Relaxed structures: BaCu2Al3

In BaCu2Al3, one Cu atom in 8 was replaced by Ni, Zn or Au. All runs used one cell of 24 atoms, in which the atoms and the lattice relaxed.

BaCu2Al3 (Cmcm), relaxed in r2SCAN:
{"group": "Cmcm", "cell": {"a": 10.886, "b": 8.105, "c": 5.186}, "sites": [["Al", "4c", 0, 0.4265, 0.75], ["Al", "8g", 0.2019, 0.2292, 0.75], ["Ba", "4c", 0, 0.1484, 0.25], ["Cu", "8e", 0.1976, 0.5, 0]]}

BaCu2Al3 (Cmcm), relaxed in PBEsol:
{"group": "Cmcm", "cell": {"a": 10.767, "b": 8.054, "c": 5.153}, "sites": [["Al", "4c", 0, 0.4281, 0.75], ["Al", "8g", 0.2007, 0.2275, 0.75], ["Ba", "4c", 0, 0.1489, 0.25], ["Cu", "8e", 0.1982, 0.5, 0]]}

BaCu2Al3 (Cmcm), relaxed in r2SCAN+rVV10:
{"group": "Cmcm", "cell": {"a": 10.842, "b": 8.077, "c": 5.17}, "sites": [["Al", "4c", 0, 0.4267, 0.75], ["Al", "8g", 0.2017, 0.2289, 0.75], ["Ba", "4c", 0, 0.1474, 0.25], ["Cu", "8e", 0.1977, 0.5, 0]]}

BaCu2Al3 (Cmcm), relaxed in HSE06:
{"group": "Cmcm", "cell": {"a": 10.876, "b": 8.183, "c": 5.218}, "sites": [["Al", "4c", 0, 0.4267, 0.75], ["Al", "8g", 0.2009, 0.2294, 0.75], ["Ba", "4c", 0, 0.1521, 0.25], ["Cu", "8e", 0.1995, 0.5, 0]]}

BaCu2Al3 (Cmcm), relaxed in HSE12:
{"group": "Cmcm", "cell": {"a": 10.869, "b": 8.183, "c": 5.217}, "sites": [["Al", "4c", 0, 0.4266, 0.75], ["Al", "8g", 0.2009, 0.2297, 0.75], ["Ba", "4c", 0, 0.1522, 0.25], ["Cu", "8e", 0.1997, 0.5, 0]]}

Ni substituting for Cu in BaCu2Al3 (Cmcm), 1 in 8, relaxed in r2SCAN:
24
Lattice="0 -8.0373 -0.0034 -5.4493 4.0165 -5.1832 5.4493 4.0165 -5.1832" pbc="T T T"
Ba -0.008 1.18 -9.065
Al 0.014 4.622 -9.079
Cu -2.138 4.012 -7.793
Cu 2.144 4.02 -7.791
Al -3.22 -2.235 -6.451
Al 3.245 -2.186 -6.481
Ba -0.001 -1.19 -6.483
Al 2.188 1.845 -6.475
Al -2.221 1.88 -6.459
Al -0.027 3.442 -6.462
Cu -3.302 -0.002 -5.185
Cu 3.311 -0.002 -5.185
Ni -2.1 4.016 -5.183
Cu 2.141 4.016 -5.183
Al -0.027 -3.446 -3.908
Al -2.221 -1.884 -3.911
Al 2.188 -1.849 -3.895
Ba -0.001 1.186 -3.887
Al -3.22 2.231 -3.919
Al 3.245 2.182 -3.889
Cu -2.138 -4.016 -2.577
Cu 2.144 -4.024 -2.579
Al 0.014 -4.627 -1.291
Ba -0.008 -1.185 -1.304

Ni substituting for Cu in BaCu2Al3 (Cmcm), 1 in 8, relaxed in PBEsol:
24
Lattice="0 -7.9887 -0.0035 -5.3878 3.9921 -5.1538 5.3878 3.9921 -5.1538" pbc="T T T"
Ba -0.008 1.175 -9.015
Al 0.014 4.58 -9.027
Cu -2.122 3.988 -7.749
Cu 2.128 3.994 -7.747
Al -3.2 -2.234 -6.415
Al 3.221 -2.187 -6.446
Ba -0.003 -1.183 -6.446
Al 2.15 1.819 -6.439
Al -2.183 1.854 -6.423
Al -0.024 3.435 -6.427
Cu -3.256 -0.002 -5.156
Cu 3.267 -0.002 -5.156
Ni -2.08 3.992 -5.154
Cu 2.126 3.992 -5.154
Al -0.024 -3.44 -3.884
Al -2.183 -1.858 -3.888
Al 2.15 -1.823 -3.873
Ba -0.003 1.179 -3.865
Al -3.2 2.23 -3.896
Al 3.221 2.182 -3.865
Cu -2.122 -3.992 -2.562
Cu 2.128 -3.999 -2.564
Al 0.014 -4.585 -1.284
Ba -0.008 -1.179 -1.296

Ni substituting for Cu in BaCu2Al3 (Cmcm), 1 in 8, relaxed in r2SCAN+rVV10:
24
Lattice="0 -8.0104 -0.0038 -5.427 4.0028 -5.1689 5.427 4.0028 -5.1689" pbc="T T T"
Al 0.013 4.603 -9.054
Ba -0.009 1.168 -9.041
Cu -2.131 3.999 -7.771
Cu 2.137 4.007 -7.77
Al 3.235 -2.182 -6.464
Ba -0.001 -1.179 -6.465
Al 2.177 1.835 -6.458
Al -3.211 -2.23 -6.434
Al -2.21 1.87 -6.442
Al -0.026 3.431 -6.444
Cu -3.286 -0.002 -5.171
Cu 3.297 -0.002 -5.171
Ni -2.094 4.003 -5.169
Cu 2.134 4.003 -5.169
Al -0.026 -3.436 -3.897
Al -2.21 -1.875 -3.9
Al 2.177 -1.84 -3.884
Ba -0.001 1.174 -3.877
Al -3.211 2.225 -3.908
Al 3.235 2.177 -3.878
Cu -2.131 -4.003 -2.571
Cu 2.137 -4.012 -2.572
Al 0.013 -4.608 -1.288
Ba -0.009 -1.172 -1.301

Ni substituting for Cu in BaCu2Al3 (Cmcm), 1 in 8, relaxed in HSE06:
24
Lattice="0 -8.087 -0.0031 -5.4508 4.0416 -5.2195 5.4508 4.0416 -5.2195" pbc="T T T"
Ba -0.013 1.217 -9.126
Al 0.019 4.656 -9.144
Cu -2.151 4.036 -7.85
Cu 2.16 4.047 -7.849
Al -3.228 -2.266 -6.488
Al 3.257 -2.199 -6.525
Ba -0.003 -1.225 -6.529
Al -2.217 1.904 -6.499
Al 2.171 1.856 -6.519
Al -0.031 3.467 -6.503
Cu -3.284 -0.002 -5.221
Cu 3.3 -0.002 -5.221
Ni -2.1 4.042 -5.219
Cu 2.156 4.042 -5.219
Al -3.228 2.262 -3.954
Al -0.031 -3.471 -3.939
Al -2.217 -1.908 -3.943
Al 2.171 -1.86 -3.923
Ba -0.003 1.221 -3.913
Al 3.257 2.195 -3.917
Cu 2.16 -4.051 -2.593
Cu -2.151 -4.04 -2.592
Al 0.019 -4.66 -1.298
Ba -0.013 -1.221 -1.316

Ni substituting for Cu in BaCu2Al3 (Cmcm), 1 in 8, relaxed in HSE12:
24
Lattice="0 -8.0824 -0.0029 -5.4494 4.0394 -5.2185 5.4494 4.0394 -5.2185" pbc="T T T"
Ba -0.014 1.218 -9.124
Al 0.02 4.657 -9.143
Cu -2.15 4.033 -7.85
Cu 2.161 4.046 -7.848
Al -3.226 -2.265 -6.485
Al 3.256 -2.195 -6.524
Ba -0.003 -1.225 -6.527
Al -2.218 1.908 -6.497
Al 2.17 1.858 -6.517
Al -0.032 3.465 -6.501
Cu -3.282 -0.002 -5.22
Cu 3.299 -0.002 -5.22
Ni -2.1 4.039 -5.218
Cu 2.156 4.039 -5.218
Al -3.226 2.262 -3.955
Al -0.032 -3.468 -3.939
Al -2.218 -1.912 -3.943
Al 2.17 -1.862 -3.923
Ba -0.003 1.222 -3.912
Al 3.256 2.192 -3.916
Cu -2.15 -4.037 -2.59
Cu 2.161 -4.049 -2.592
Al 0.02 -4.66 -1.297
Ba -0.014 -1.222 -1.316

Zn substituting for Cu in BaCu2Al3 (Cmcm), 1 in 8, relaxed in r2SCAN:
24
Lattice="0 -8.1714 0.0004 -5.4613 4.0859 -5.1735 5.4613 4.0859 -5.1735" pbc="T T T"
Ba 0.013 1.209 -9.064
Al -0.015 4.674 -9.05
Cu -2.162 4.088 -7.744
Cu 2.164 4.081 -7.743
Al -3.283 -2.155 -6.498
Al 3.259 -2.207 -6.463
Ba 0 -1.206 -6.467
Al -2.181 1.823 -6.491
Al 2.221 1.865 -6.469
Al 0.027 3.463 -6.482
Cu -3.308 0 -5.173
Cu 3.295 0 -5.173
Zn -2.238 4.086 -5.174
Cu 2.165 4.086 -5.174
Al 0.027 -3.463 -3.865
Al 2.221 -1.865 -3.878
Al -2.181 -1.823 -3.856
Ba 0 1.207 -3.88
Al 3.259 2.208 -3.884
Al -3.283 2.156 -3.849
Cu -2.162 -4.088 -2.603
Cu 2.164 -4.081 -2.604
Al -0.015 -4.673 -1.296
Ba 0.013 -1.208 -1.283

Zn substituting for Cu in BaCu2Al3 (Cmcm), 1 in 8, relaxed in PBEsol:
24
Lattice="0 -8.1183 0.0017 -5.4002 4.0602 -5.1438 5.4002 4.0602 -5.1438" pbc="T T T"
Ba 0.013 1.209 -9.011
Al -0.016 4.629 -8.997
Cu -2.146 4.064 -7.698
Cu 2.145 4.056 -7.698
Al -3.259 -2.153 -6.462
Al -2.139 1.797 -6.452
Al 3.238 -2.208 -6.423
Ba 0.001 -1.207 -6.428
Al 2.184 1.84 -6.432
Al 0.025 3.454 -6.442
Cu -3.265 0.001 -5.143
Cu 3.251 0.001 -5.143
Zn -2.226 4.06 -5.144
Cu 2.147 4.06 -5.144
Al 2.184 -1.838 -3.854
Ba 0.001 1.209 -3.858
Al 3.238 2.21 -3.863
Al 0.025 -3.451 -3.844
Al -2.139 -1.795 -3.834
Al -3.259 2.155 -3.824
Cu -2.146 -4.062 -2.588
Cu 2.145 -4.054 -2.588
Al -0.016 -4.627 -1.288
Ba 0.013 -1.207 -1.275

Zn substituting for Cu in BaCu2Al3 (Cmcm), 1 in 8, relaxed in r2SCAN+rVV10:
24
Lattice="0 -8.142 0.0006 -5.4386 4.0714 -5.1586 5.4386 4.0714 -5.1586" pbc="T T T"
Ba 0.013 1.196 -9.037
Al -0.015 4.655 -9.024
Cu -2.155 4.074 -7.721
Cu 2.155 4.067 -7.72
Al -3.272 -2.151 -6.479
Al -2.169 1.814 -6.472
Al 0.026 3.452 -6.462
Al 3.249 -2.202 -6.444
Ba 0 -1.194 -6.448
Al 2.21 1.856 -6.45
Cu -3.294 0 -5.158
Cu 3.28 0 -5.158
Zn -2.228 4.071 -5.159
Cu 2.157 4.071 -5.159
Al 0.026 -3.452 -3.854
Al 2.21 -1.855 -3.867
Ba 0 1.195 -3.869
Al 3.249 2.203 -3.873
Al -2.169 -1.813 -3.845
Al -3.272 2.151 -3.838
Cu -2.155 -4.073 -2.595
Cu 2.155 -4.066 -2.596
Al -0.015 -4.654 -1.293
Ba 0.013 -1.196 -1.279

Zn substituting for Cu in BaCu2Al3 (Cmcm), 1 in 8, relaxed in HSE06:
24
Lattice="0 -8.2574 0 -5.4556 4.1287 -5.2048 5.4556 4.1287 -5.2048" pbc="T T T"
Ba 0.014 1.255 -9.121
Al -0.017 4.719 -9.106
Cu -2.186 4.131 -7.79
Cu 2.186 4.125 -7.789
Al -3.289 -2.172 -6.538
Al 3.267 -2.23 -6.501
Ba 0 -1.255 -6.505
Al -2.163 1.841 -6.532
Al 2.209 1.888 -6.508
Al 0.026 3.502 -6.522
Cu -3.279 0 -5.205
Cu 3.264 0 -5.205
Zn -2.267 4.129 -5.205
Cu 2.186 4.129 -5.205
Al 0.026 -3.502 -3.888
Al 2.209 -1.888 -3.901
Al -2.163 -1.841 -3.878
Ba 0 1.255 -3.904
Al -3.289 2.172 -3.871
Al 3.267 2.23 -3.909
Cu -2.186 -4.131 -2.62
Cu 2.186 -4.125 -2.62
Al -0.017 -4.719 -1.303
Ba 0.014 -1.255 -1.289

Zn substituting for Cu in BaCu2Al3 (Cmcm), 1 in 8, relaxed in HSE12:
24
Lattice="0 -8.2612 -0.0001 -5.4505 4.1305 -5.2028 5.4505 4.1305 -5.2028" pbc="T T T"
Ba 0.014 1.256 -9.118
Al -0.017 4.722 -9.103
Cu -2.188 4.133 -7.787
Cu 2.188 4.127 -7.786
Al -3.286 -2.171 -6.534
Al 3.264 -2.228 -6.498
Ba 0.001 -1.257 -6.503
Al -2.161 1.844 -6.53
Al 2.207 1.891 -6.506
Al 0.026 3.503 -6.519
Cu -3.272 0 -5.203
Cu 3.257 0 -5.203
Zn -2.267 4.131 -5.203
Cu 2.187 4.131 -5.203
Al 0.026 -3.504 -3.886
Al 2.207 -1.892 -3.9
Al -2.161 -1.844 -3.876
Ba 0.001 1.257 -3.903
Al -3.286 2.17 -3.871
Al 3.264 2.228 -3.907
Cu -2.188 -4.133 -2.619
Cu 2.188 -4.127 -2.619
Al -0.017 -4.722 -1.302
Ba 0.014 -1.256 -1.288

Au substituting for Cu in BaCu2Al3 (Cmcm), 1 in 8, relaxed in r2SCAN:
24
Lattice="0 -8.1581 -0.0062 -5.4531 4.0751 -5.2233 5.4531 4.0751 -5.2233" pbc="T T T"
Ba 0.021 1.206 -9.152
Al -0.002 4.666 -9.151
Cu -2.158 4.065 -7.908
Cu 2.156 4.077 -7.825
Al -3.274 -2.175 -6.576
Al -2.182 1.811 -6.572
Al 0.018 3.455 -6.568
Al 3.254 -2.222 -6.524
Ba -0.006 -1.232 -6.524
Al 2.212 1.879 -6.515
Cu -3.301 -0.004 -5.226
Cu 3.289 -0.004 -5.226
Au -2.206 4.075 -5.223
Cu 2.141 4.075 -5.223
Al 0.018 -3.463 -3.885
Al 2.212 -1.887 -3.937
Al -2.182 -1.819 -3.88
Ba -0.006 1.224 -3.929
Al -3.274 2.167 -3.877
Al 3.254 2.214 -3.929
Cu 2.156 -4.084 -2.628
Cu -2.158 -4.072 -2.545
Al -0.002 -4.674 -1.302
Ba 0.021 -1.214 -1.301

Au substituting for Cu in BaCu2Al3 (Cmcm), 1 in 8, relaxed in PBEsol:
24
Lattice="0 -8.1115 -0.0044 -5.3935 4.0529 -5.1922 5.3935 4.0529 -5.1922" pbc="T T T"
Ba 0.022 1.206 -9.096
Al -0.004 4.625 -9.096
Cu -2.146 4.048 -7.857
Cu 2.14 4.054 -7.778
Al -3.254 -2.173 -6.541
Al 3.235 -2.224 -6.482
Ba -0.006 -1.227 -6.483
Al -2.142 1.788 -6.53
Al 2.176 1.856 -6.477
Al 0.019 3.452 -6.528
Cu -3.26 -0.003 -5.194
Cu 3.243 -0.003 -5.194
Au -2.188 4.053 -5.192
Cu 2.126 4.053 -5.192
Al 0.019 -3.457 -3.861
Al 2.176 -1.862 -3.912
Al -2.142 -1.794 -3.858
Ba -0.006 1.222 -3.906
Al 3.235 2.218 -3.907
Al -3.254 2.167 -3.848
Cu 2.14 -4.06 -2.611
Cu -2.146 -4.053 -2.532
Al -0.004 -4.631 -1.293
Ba 0.022 -1.212 -1.293

Au substituting for Cu in BaCu2Al3 (Cmcm), 1 in 8, relaxed in r2SCAN+rVV10:
24
Lattice="0 -8.1296 -0.0059 -5.4306 4.0611 -5.2084 5.4306 4.0611 -5.2084" pbc="T T T"
Ba 0.021 1.195 -9.126
Al -0.003 4.647 -9.124
Cu -2.152 4.051 -7.884
Cu 2.149 4.062 -7.803
Al -3.264 -2.169 -6.559
Al -2.17 1.802 -6.553
Al 3.244 -2.216 -6.505
Ba -0.006 -1.217 -6.505
Al 2.199 1.87 -6.497
Al 0.019 3.447 -6.548
Cu -3.287 -0.004 -5.211
Cu 3.273 -0.004 -5.211
Au -2.197 4.061 -5.208
Cu 2.136 4.061 -5.208
Al 0.019 -3.455 -3.874
Al 2.199 -1.877 -3.926
Al -2.17 -1.81 -3.869
Ba -0.006 1.21 -3.917
Al -3.264 2.162 -3.864
Al 3.244 2.209 -3.918
Cu 2.149 -4.069 -2.62
Cu -2.152 -4.058 -2.539
Al -0.003 -4.655 -1.298
Ba 0.021 -1.202 -1.297

Au substituting for Cu in BaCu2Al3 (Cmcm), 1 in 8, relaxed in HSE06:
24
Lattice="0 -8.2277 -0.0051 -5.4473 4.1107 -5.2537 5.4473 4.1107 -5.2537" pbc="T T T"
Ba 0.022 1.245 -9.205
Al -0.003 4.706 -9.205
Cu -2.179 4.102 -7.948
Cu 2.175 4.114 -7.875
Al -3.28 -2.199 -6.608
Al 3.264 -2.24 -6.561
Ba -0.008 -1.272 -6.559
Al -2.169 1.836 -6.607
Al 2.198 1.898 -6.552
Al 0.015 3.492 -6.605
Cu -3.276 -0.003 -5.256
Cu 3.262 -0.003 -5.256
Au -2.215 4.111 -5.254
Cu 2.16 4.111 -5.254
Al 2.198 -1.904 -3.961
Ba -0.008 1.266 -3.953
Al 3.264 2.233 -3.952
Al 0.015 -3.498 -3.908
Al -2.169 -1.842 -3.906
Al -3.28 2.193 -3.904
Cu -2.179 -4.109 -2.565
Cu 2.175 -4.12 -2.638
Al -0.003 -4.712 -1.307
Ba 0.022 -1.251 -1.308

Au substituting for Cu in BaCu2Al3 (Cmcm), 1 in 8, relaxed in HSE12:
24
Lattice="0 -8.227 -0.005 -5.4437 4.1103 -5.2526 5.4437 4.1103 -5.2526" pbc="T T T"
Ba 0.022 1.244 -9.203
Al -0.003 4.706 -9.204
Cu -2.181 4.102 -7.945
Cu 2.176 4.114 -7.874
Al -3.277 -2.198 -6.606
Al 3.262 -2.237 -6.559
Ba -0.008 -1.272 -6.557
Al -2.168 1.839 -6.605
Al 0.014 3.491 -6.603
Al 2.196 1.901 -6.55
Cu -3.272 -0.003 -5.255
Cu 3.257 -0.003 -5.255
Au -2.214 4.11 -5.253
Cu 2.162 4.11 -5.253
Al 2.196 -1.907 -3.961
Ba -0.008 1.266 -3.953
Al 3.262 2.231 -3.951
Al 0.014 -3.497 -3.907
Al -2.168 -1.845 -3.905
Al -3.277 2.191 -3.904
Cu -2.181 -4.108 -2.565
Cu 2.176 -4.121 -2.636
Al -0.003 -4.713 -1.307
Ba 0.022 -1.25 -1.307
